Relaxed structures: TaNbVN3

Biaxial strain was applied to TaNbVN3 in the (11-20) plane. Positive strain is tensile. The atoms and the rest of the lattice relaxed, so that the only stress is the imposed one.

TaNbVN3 (P-6), +1% biaxial strain in the (11-20) plane, relaxed in PBEsol (VASP):
{"group": "Pm", "cell": {"a": 5.049, "b": 2.841, "c": 5.114, "beta": 119.58}, "sites": [["N", "1a", 0.4006, 0, 0.3907], ["N", "1a", 0.6085, 0, 0.01], ["N", "1a", 0.989, 0, 0.5992], ["Nb", "1b", 0.3337, 0.5, 0.6669], ["Ta", "1a", 0.0017, 0, 0.0005], ["V", "1b", 0.6665, 0.5, 0.3328]]}

TaNbVN3 (P-6), +2% biaxial strain in the (11-20) plane, relaxed in PBEsol (VASP):
{"group": "Pm", "cell": {"a": 5.014, "b": 2.869, "c": 5.144, "beta": 119.16}, "sites": [["N", "1a", 0.3997, 0, 0.3906], ["N", "1a", 0.6077, 0, 0.009], ["N", "1a", 0.989, 0, 0.6001], ["Nb", "1b", 0.3339, 0.5, 0.6669], ["Ta", "1a", 0.0034, 0, 0.0009], ["V", "1b", 0.6664, 0.5, 0.3325]]}

TaNbVN3 (P-6), +3% biaxial strain in the (11-20) plane, relaxed in PBEsol (VASP):
{"group": "Pm", "cell": {"a": 4.98, "b": 2.897, "c": 5.174, "beta": 118.76}, "sites": [["N", "1a", 0.3987, 0, 0.3904], ["N", "1a", 0.6069, 0, 0.0079], ["N", "1a", 0.9891, 0, 0.6012], ["Nb", "1b", 0.3341, 0.5, 0.6669], ["Ta", "1a", 0.0051, 0, 0.0014], ["V", "1b", 0.6662, 0.5, 0.3322]]}

TaNbVN3 (P-6), +3% biaxial strain in the (11-20) plane, other dimensions held, relaxed in PBEsol (VASP):
{"group": "Pm", "cell": {"a": 5.085, "b": 2.897, "c": 5.2, "beta": 119.27}, "sites": [["N", "1a", 0.3971, 0, 0.3889], ["N", "1a", 0.6098, 0, 0.0078], ["N", "1a", 0.9904, 0, 0.603], ["Nb", "1b", 0.3336, 0.5, 0.6668], ["Ta", "1a", 0.0029, 0, 0.0008], ["V", "1b", 0.6662, 0.5, 0.3327]]}
